PdFe2Cu2Ni2 (P-1)

PdFe2Cu2Ni2 was built from PtNi6 (R-3; itself made from Ni by substitution) by replacing 66.7% of the Ni by Cu in an ordered pattern, then replacing Pt by Pd, then replacing 50% of the Cu by Fe in an ordered pattern.

How was it computed?
Our DFT code relaxed the cell in r2SCAN, with our DFT code's soft PAW datasets, plane waves to 500 eV, Gaussian smearing of 0.1 eV. That geometry also served for the hybrid HSE06 (our DFT code).

Computing times, on virtual CPUs of a shared AMD EPYC server
Method | k-points | One run
r2SCAN (our DFT code) | 9×9×9 | 3.2 min on 4 CPUs
r2SCAN (VASP) | 9×9×9 | not given
r2SCAN+rVV10 (our DFT code) | 9×9×9 | 2 min on 2 CPUs
HISS (our DFT code) | 7×7×7 | 2.4 min on 8 CPUs
HSE06 (our DFT code) | 7×7×7 | 2.5 min on 8 CPUs
PBEsol+DMFT (w2dynamics) | 8×8×8 | not given
One run is the wall time to compute the 7-atom cell from scratch, at fixed geometry with those k-points, plus any analysis of its bands, orbitals and charges, which differs between methods. DMFT's k-points and times are for primitive cells, which can have fewer atoms, and one run covers its bands and all the iterations of its loop.

r2SCAN tends to overstate a metal's moments. HSE06 tends to make a metal's bands too wide and its moments too large, so a GGA is often nearer to measurement. The density of states is a broadened average over interpolated bands, and can be 20% or more from the value at the Fermi level itself. Bulk PdFe2Cu2Ni2 was computed with parallel spins. At its relaxed geometry under PBEsol, the lower of two antiparallel starts ends about 15 meV per magnetic atom higher, and no other order was tried.

Where are the atoms?
data_PdFe2Cu2Ni2
_symmetry_space_group_name_H-M 'P-1'
_symmetry_Int_Tables_number 2
_cell_length_a 4.344
_cell_length_b 4.458
_cell_length_c 4.527
_cell_angle_alpha 99.83
_cell_angle_beta 98.14
_cell_angle_gamma 100.23
loop_
_atom_site_label
_atom_site_fract_x
_atom_site_fract_y
_atom_site_fract_z
Fe1 0.9168 0.3354 0.1927
Cu1 0.2108 0.9262 0.3596
Ni1 0.35 0.213 0.9335
Pd1 0.5 0.5 0.5

What is known of its stability?
At 0 K, the machine-learned potential MACE-MPA-0 finds no imaginary vibration in a supercell of 56 atoms. Its r2SCAN energy of mixing from PdCu4Ni2 and PdFe4Ni2 in the P-1 structure is +7 meV/atom.

What does the calculation predict?
Property | Method and value
Formation energy (eV/atom) | r2SCAN gives 0.007
Spin moment per atom (μB) | r2SCAN gives 1.09, HSE06 gives 1.19
Volume per atom (Å³) | r2SCAN gives 11.95
Density of states within 0.4 eV of E_F (states/eV per atom) | r2SCAN gives 0.64, HSE06 gives 0.30

It has no band gap in r2SCAN, and the states at the Fermi level are mainly Fe d and Ni d. It has none in HISS or HSE06 either. LDA in the program VASP disagrees on the density of states within 0.4 eV of E_F, giving 0.86 states/eV per atom. PBEsol in our DFT code disagrees on the density of states within 0.4 eV of E_F, giving 0.80 states/eV per atom. Dynamical mean-field theory (PBEsol+DMFT in w2dynamics; U = 6.6 eV and J = 0.82 eV on Fe d; U = 8.5 eV and J = 0.93 eV on Ni d; U = 5.1 eV and J = 0.7 eV on Pd d) describes the paramagnet at 600 K. Such results depend on U and J. The paramagnet is a bad metal, in which d electrons of Fe scatter too strongly to form quasiparticles, so it has no mass enhancement. It has unscreened d moments of up to 2.6 μB.